Relaxed structures: Na3GaI4

In Na3GaI4, one Ga atom in 4 was replaced by Si, Zn or Sn. All runs used one cell of 32 atoms, in which the atoms and the lattice relaxed.

Na3GaI4 (I4/mmm), relaxed in r2SCAN+rVV10:
{"group": "I4/mmm", "cell": {"a": 6.433, "c": 12.881}, "sites": [["Ga", "2b", 0, 0, 0.5], ["I", "4c", 0, 0.5, 0], ["I", "4e", 0, 0, 0.246], ["Na", "2a", 0, 0, 0], ["Na", "4d", 0, 0.5, 0.25]]}

Na3GaI4 (I4/mmm), relaxed in HISS:
{"group": "I4/mmm", "cell": {"a": 6.514, "c": 13.034}, "sites": [["Ga", "2b", 0, 0, 0.5], ["I", "4c", 0, 0.5, 0], ["I", "4e", 0, 0, 0.2456], ["Na", "2a", 0, 0, 0], ["Na", "4d", 0, 0.5, 0.25]]}

Si substituting for Ga in Na3GaI4 (I4/mmm), 1 in 4, spin-polarized, relaxed in r2SCAN:
{"group": "I4/mmm", "cell": {"a": 9.161, "c": 25.874}, "sites": [["Ga", "2a", 0, 0, 0], ["Ga", "4d", 0, 0.5, 0.25], ["I", "4e", 0, 0, 0.1282], ["I", "4e", 0, 0, 0.3815], ["I", "8f", 0.25, 0.25, 0.25], ["I", "8g", 0, 0.5, 0.1233], ["I", "8h", 0.2474, 0.2474, 0.5], ["Na", "4c", 0, 0.5, 0], ["Na", "4e", 0, 0, 0.2514], ["Na", "16m", 0.2476, 0.2476, 0.1238], ["Si", "2b", 0, 0, 0.5]]}

Si substituting for Ga in Na3GaI4 (I4/mmm), 1 in 4, spin-polarized, relaxed in PBEsol:
{"group": "I4/mmm", "cell": {"a": 9.033, "c": 25.559}, "sites": [["Ga", "2a", 0, 0, 0], ["Ga", "4d", 0, 0.5, 0.25], ["I", "4e", 0, 0, 0.1271], ["I", "4e", 0, 0, 0.3827], ["I", "8f", 0.25, 0.25, 0.25], ["I", "8g", 0, 0.5, 0.1243], ["I", "8h", 0.2456, 0.2456, 0.5], ["Na", "4c", 0, 0.5, 0], ["Na", "4e", 0, 0, 0.2513], ["Na", "16m", 0.2478, 0.2478, 0.1239], ["Si", "2b", 0, 0, 0.5]]}

Si substituting for Ga in Na3GaI4 (I4/mmm), 1 in 4, spin-polarized, relaxed in HISS (doubtful):
{"group": "I4/mmm", "cell": {"a": 9.193, "c": 25.872}, "sites": [["Ga", "2a", 0, 0, 0], ["Ga", "4d", 0, 0.5, 0.25], ["I", "4e", 0, 0, 0.1286], ["I", "4e", 0, 0, 0.382], ["I", "8f", 0.25, 0.25, 0.25], ["I", "8g", 0, 0.5, 0.1231], ["I", "8h", 0.2499, 0.2499, 0], ["Na", "4c", 0, 0.5, 0], ["Na", "4e", 0, 0, 0.2516], ["Na", "16m", 0.2477, 0.2477, 0.1237], ["Si", "2b", 0, 0, 0.5]]}

Si substituting for Ga in Na3GaI4 (I4/mmm), 1 in 4, spin-polarized, relaxed in HSE06 (doubtful):
{"group": "I4/mmm", "cell": {"a": 9.22, "c": 25.96}, "sites": [["Ga", "2a", 0, 0, 0], ["Ga", "4d", 0, 0.5, 0.25], ["I", "4e", 0, 0, 0.1284], ["I", "4e", 0, 0, 0.3826], ["I", "8f", 0.25, 0.25, 0.25], ["I", "8g", 0, 0.5, 0.1231], ["I", "8h", 0.2489, 0.2489, 0.5], ["Na", "4c", 0, 0.5, 0], ["Na", "4e", 0, 0, 0.2512], ["Na", "16m", 0.2478, 0.2478, 0.1235], ["Si", "2b", 0, 0, 0.5]]}

Zn substituting for Ga in Na3GaI4 (I4/mmm), 1 in 4, spin-polarized, relaxed in r2SCAN:
{"group": "I4/mmm", "cell": {"a": 9.132, "c": 26.008}, "sites": [["Ga", "2a", 0, 0, 0], ["Ga", "4d", 0, 0.5, 0.25], ["I", "4e", 0, 0, 0.1266], ["I", "4e", 0, 0, 0.3755], ["I", "8f", 0.25, 0.25, 0.25], ["I", "8g", 0, 0.5, 0.1231], ["I", "8h", 0.2426, 0.2426, 0.5], ["Na", "4c", 0, 0.5, 0], ["Na", "4e", 0, 0, 0.251], ["Na", "16m", 0.2494, 0.2494, 0.3752], ["Zn", "2b", 0, 0, 0.5]]}

Zn substituting for Ga in Na3GaI4 (I4/mmm), 1 in 4, spin-polarized, relaxed in PBEsol (doubtful):
{"group": "I4/mmm", "cell": {"a": 9.001, "c": 25.682}, "sites": [["Ga", "2a", 0, 0, 0], ["Ga", "4d", 0, 0.5, 0.25], ["I", "4e", 0, 0, 0.1258], ["I", "4e", 0, 0, 0.377], ["I", "8f", 0.25, 0.25, 0.25], ["I", "8g", 0, 0.5, 0.1242], ["I", "8h", 0.2408, 0.2408, 0.5], ["Na", "4c", 0, 0.5, 0], ["Na", "4e", 0, 0, 0.2513], ["Na", "16m", 0.2496, 0.2496, 0.3752], ["Zn", "2b", 0, 0, 0.5]]}

Sn substituting for Ga in Na3GaI4 (I4/mmm), 1 in 4, spin-polarized, relaxed in r2SCAN:
{"group": "I4/mmm", "cell": {"a": 9.235, "c": 25.975}, "sites": [["Ga", "2a", 0, 0, 0], ["Ga", "4d", 0, 0.5, 0.25], ["I", "4e", 0, 0, 0.1282], ["I", "4e", 0, 0, 0.3749], ["I", "8f", 0.25, 0.25, 0.25], ["I", "8g", 0, 0.5, 0.123], ["I", "8h", 0.2446, 0.2446, 0], ["Na", "4c", 0, 0.5, 0], ["Na", "4e", 0, 0, 0.2497], ["Na", "16m", 0.2471, 0.2471, 0.1245], ["Sn", "2b", 0, 0, 0.5]]}

Sn substituting for Ga in Na3GaI4 (I4/mmm), 1 in 4, spin-polarized, relaxed in PBEsol:
{"group": "I4/mmm", "cell": {"a": 9.111, "c": 25.652}, "sites": [["Ga", "2a", 0, 0, 0], ["Ga", "4d", 0, 0.5, 0.25], ["I", "4e", 0, 0, 0.1267], ["I", "4e", 0, 0, 0.3753], ["I", "8f", 0.25, 0.25, 0.25], ["I", "8g", 0, 0.5, 0.1241], ["I", "8h", 0.2445, 0.2445, 0], ["Na", "4c", 0, 0.5, 0], ["Na", "4e", 0, 0, 0.2492], ["Na", "16m", 0.2475, 0.2475, 0.1246], ["Sn", "2b", 0, 0, 0.5]]}

Sn substituting for Ga in Na3GaI4 (I4/mmm), 1 in 4, spin-polarized, relaxed in r2SCAN+rVV10:
{"group": "I4/mmm", "cell": {"a": 9.139, "c": 25.708}, "sites": [["Ga", "2a", 0, 0, 0], ["Ga", "4d", 0, 0.5, 0.25], ["I", "4e", 0, 0, 0.1279], ["I", "4e", 0, 0, 0.3744], ["I", "8f", 0.25, 0.25, 0.25], ["I", "8g", 0, 0.5, 0.123], ["I", "8h", 0.2443, 0.2443, 0], ["Na", "4c", 0, 0.5, 0], ["Na", "4e", 0, 0, 0.2497], ["Na", "16m", 0.2474, 0.2474, 0.1246], ["Sn", "2b", 0, 0, 0.5]]}
